SrCaCu4O6 (Pmm2)

This crystal was built from SrCu2O3 (Pmmn) by replacing 50% of the Sr by Ca in an ordered pattern.

VASP relaxed the cell in PBEsol, with PBE PAW potentials (O, Ca_sv, Cu, Sr_sv), a 520 eV cutoff, Gaussian smearing of 0.1 eV. That geometry also served for r2SCAN (VASP). A copy was also relaxed with the machine-learned potential SevenNet-0.

Computing times, on virtual CPUs of a shared Intel Xeon server
Method | k-points | One run
PBEsol (VASP) | 8×3×9 | not given
r2SCAN (VASP) | 8×3×9 | not given
SevenNet-0 | n/a | under 1 s on 1 CPU
PBEsol+DMFT (w2dynamics) | 10×10×4 | 31 min on 8 CPUs
One run is the wall time to compute the 12-atom cell from scratch, at fixed geometry with those k-points, plus any analysis of its bands, orbitals and charges, which differs between methods. DMFT's k-points and times are for primitive cells, which can have fewer atoms, and one run covers its bands and all the iterations of its loop.

An atom moved by 0.9 Å as the cell relaxed, so its bonds may not be those that it was built with. Optical values are for the mean permittivity over polarisations, from direct transitions, broadened by 0.1 eV or more, and lack excitons, local fields and phonons. They have a k-mesh of their own (14×6×16), which can leave them a few per cent off. Free electrons have Gaussian fillings of 0.2 eV here, and an assumed damping of 0.1 eV. In tests on known metals, the reflectance of orange or red light was typically 5 points off, but up to 30 in coloured ones such as copper and gold. In tests on known crystals, the index and extinction at 193 nm were typically 0.1 off, and at times 0.6.

data_SrCaCu4O6
_symmetry_space_group_name_H-M 'Pmm2'
_symmetry_Int_Tables_number 25
_cell_length_a 3.96
_cell_length_b 10.972
_cell_length_c 3.485
_cell_angle_alpha 90
_cell_angle_beta 90
_cell_angle_gamma 90
loop_
_atom_site_label
_atom_site_fract_x
_atom_site_fract_y
_atom_site_fract_z
O1 0 0.5 0.3761
O2 0.5 0 0.7501
O3 0 0.1586 0.5283
O4 0.5 0.3236 0.4271
Cu1 0 0.3287 0.4276
Cu2 0.5 0.1587 0.565
Ca1 0 0 0.0636
Sr1 0.5 0.5 0.9141

Property | PBEsol | SevenNet-0 | r2SCAN
Formation energy (eV/atom) | −1.416 | −1.372 | n/a
Volume per atom (Å³) | 12.62 | 13.16 | n/a
Reflectance at 589 nm (%) | 21.4 | n/a | 13.3
Refractive index at 589 nm | 1.50 | n/a | 1.61
Extinction coefficient at 193 nm | 1.04 | n/a | 1.07
Bulk modulus (GPa) | n/a | 75 | n/a

It has no band gap in PBEsol, and the states at the Fermi level are mainly Cu d and O p. The hybrid HSE06 in the program VASP has no result, as it failed a test of convergence. Dynamical mean-field theory (PBEsol+DMFT in w2dynamics; U = 9.4 eV and J = 0.98 eV on Cu d; a static U of 8 eV on O p) describes the paramagnet at 600 K. Such results depend on U and J, and a gap is typically 0.6 eV off. The paramagnet is an insulator, whose states are 57% Cu d just below the gap and 77% just above. It has a gap of about 1.4 eV and unscreened d moments of up to 0.8 μB.

At 0 K, SevenNet-0 finds no imaginary vibration in a supercell of 48 atoms.